Relaxed structures: MgHgS2

Hydrostatic pressure was applied to MgHgS2. The atoms and the lattice relaxed at each pressure.

MgHgS2 (P-4m2), at 1 GPa, relaxed in PBEsol (VASP):
{"group": "P-4m2", "cell": {"a": 4.096, "c": 5.607}, "sites": [["Hg", "1a", 0, 0, 0], ["Mg", "1c", 0.5, 0.5, 0.5], ["S", "2g", 0, 0.5, 0.2658]]}

MgHgS2 (P-4m2), at 1 GPa, relaxed in LDA (GPAW):
{"group": "P-4m2", "cell": {"a": 4.058, "c": 5.541}, "sites": [["Hg", "1a", 0, 0, 0], ["Mg", "1c", 0.5, 0.5, 0.5], ["S", "2g", 0, 0.5, 0.266]]}

MgHgS2 (P-4m2), at 1 GPa, relaxed in r2SCAN (VASP):
{"group": "P-4m2", "cell": {"a": 4.104, "c": 5.667}, "sites": [["Hg", "1a", 0, 0, 0], ["Mg", "1c", 0.5, 0.5, 0.5], ["S", "2g", 0, 0.5, 0.2686]]}

MgHgS2 (P-4m2), at 2 GPa, relaxed in PBEsol (VASP):
{"group": "P-4m2", "cell": {"a": 4.082, "c": 5.559}, "sites": [["Hg", "1a", 0, 0, 0], ["Mg", "1c", 0.5, 0.5, 0.5], ["S", "2g", 0, 0.5, 0.2663]]}

MgHgS2 (P-4m2), at 2 GPa, relaxed in LDA (GPAW):
{"group": "P-4m2", "cell": {"a": 4.045, "c": 5.495}, "sites": [["Hg", "1a", 0, 0, 0], ["Mg", "1c", 0.5, 0.5, 0.5], ["S", "2g", 0, 0.5, 0.2665]]}

MgHgS2 (P-4m2), at 2 GPa, relaxed in r2SCAN (VASP):
{"group": "P-4m2", "cell": {"a": 4.088, "c": 5.625}, "sites": [["Hg", "1a", 0, 0, 0], ["Mg", "1c", 0.5, 0.5, 0.5], ["S", "2g", 0, 0.5, 0.2689]]}

MgHgS2 (P-4m2), at 4 GPa, relaxed in PBEsol (VASP):
{"group": "P-4m2", "cell": {"a": 4.062, "c": 5.455}, "sites": [["Hg", "1a", 0, 0, 0], ["Mg", "1c", 0.5, 0.5, 0.5], ["S", "2g", 0, 0.5, 0.2674]]}

MgHgS2 (P-4m2), at 4 GPa, relaxed in LDA (GPAW):
{"group": "P-4m2", "cell": {"a": 4.03, "c": 5.389}, "sites": [["Hg", "1a", 0, 0, 0], ["Mg", "1c", 0.5, 0.5, 0.5], ["S", "2g", 0, 0.5, 0.2677]]}

MgHgS2 (P-4m2), at 4 GPa, relaxed in r2SCAN (VASP):
{"group": "P-4m2", "cell": {"a": 4.062, "c": 5.538}, "sites": [["Hg", "1a", 0, 0, 0], ["Mg", "1c", 0.5, 0.5, 0.5], ["S", "2g", 0, 0.5, 0.2697]]}
